Orthorhombic LaNiInGa from first principles

The starting structure is that of LaNiGa2 (Cmmm), with half of the Ga replaced by In in one ordered arrangement.

Method
Structure relaxed by PBEsol in the program VASP. Also run on that structure: rSCAN (VASP). Relaxed separately: the machine-learned potential MACE-MPA-0.

Computing times, on virtual CPUs of a shared server
Method | k-points | One run
PBEsol (VASP) | 9×9×9 | 3.4 min on 8 CPUs
rSCAN (VASP) | 9×9×9 | 9.3 min on 12 CPUs
MACE-MPA-0 | n/a | under 1 s on 1 CPU
One run is the wall time to compute the 8-atom cell from scratch, at fixed geometry with those k-points, plus any analysis of its bands, orbitals and charges, which differs between methods.

The density of states is a broadened average over interpolated bands, and can be 20% or more from the value at the Fermi level itself. The properties listed below are for a state with no moment on Ni.

Structure
{"space_group": "Cmmm (No. 65)", "abc_angstrom": [4.316, 17.948, 4.349], "angles": [90, 90, 90], "sites": [["Ni", "4j", 0, 0.4201, 0.5], ["Ga", "4j", 0, 0.2894, 0.5], ["In", "2b", 0, 0.5, 0], ["In", "2d", 0, 0, 0.5], ["La", "4i", 0, 0.1481, 0]]}

Stability
At 0 K, MACE-MPA-0 finds no imaginary vibration in a supercell of 32 atoms.

Properties
Property | PBEsol | MACE-MPA-0 | rSCAN
Formation energy (eV/atom) | −0.530 | −0.528 | n/a
Volume per atom (Å³) | 21.05 | 22.20 | n/a
Bulk modulus (GPa) | n/a | 67 | n/a
Density of states at E_F (states/eV per atom) | 0.75 | n/a | 0.67

It has no band gap in PBEsol.